Relaxed structures: HfSiO4

In HfSiO4 at 20 GPa, every Si atom was replaced by Ge or Sn. Each began in the structure of HfSiO4, and the atoms and the lattice relaxed at 20 GPa within its symmetry.

HfGeO4 (P-4m2), at 20 GPa, relaxed in PBE (Quantum ESPRESSO) (doubtful):
{"group": "P-4m2", "cell": {"a": 3.365, "c": 5.169}, "sites": [["Ge", "1a", 0, 0, 0], ["Hf", "1c", 0.5, 0.5, 0.5], ["O", "2g", 0, 0.5, 0.1662], ["O", "2g", 0, 0.5, 0.6918]]}

HfSnO4 (P-4m2), at 20 GPa, relaxed in PBE (Quantum ESPRESSO):
{"group": "P-4m2", "cell": {"a": 3.505, "c": 5.147}, "sites": [["Hf", "1c", 0.5, 0.5, 0.5], ["O", "2g", 0, 0.5, 0.1976], ["O", "2g", 0, 0.5, 0.6944], ["Sn", "1a", 0, 0, 0]]}
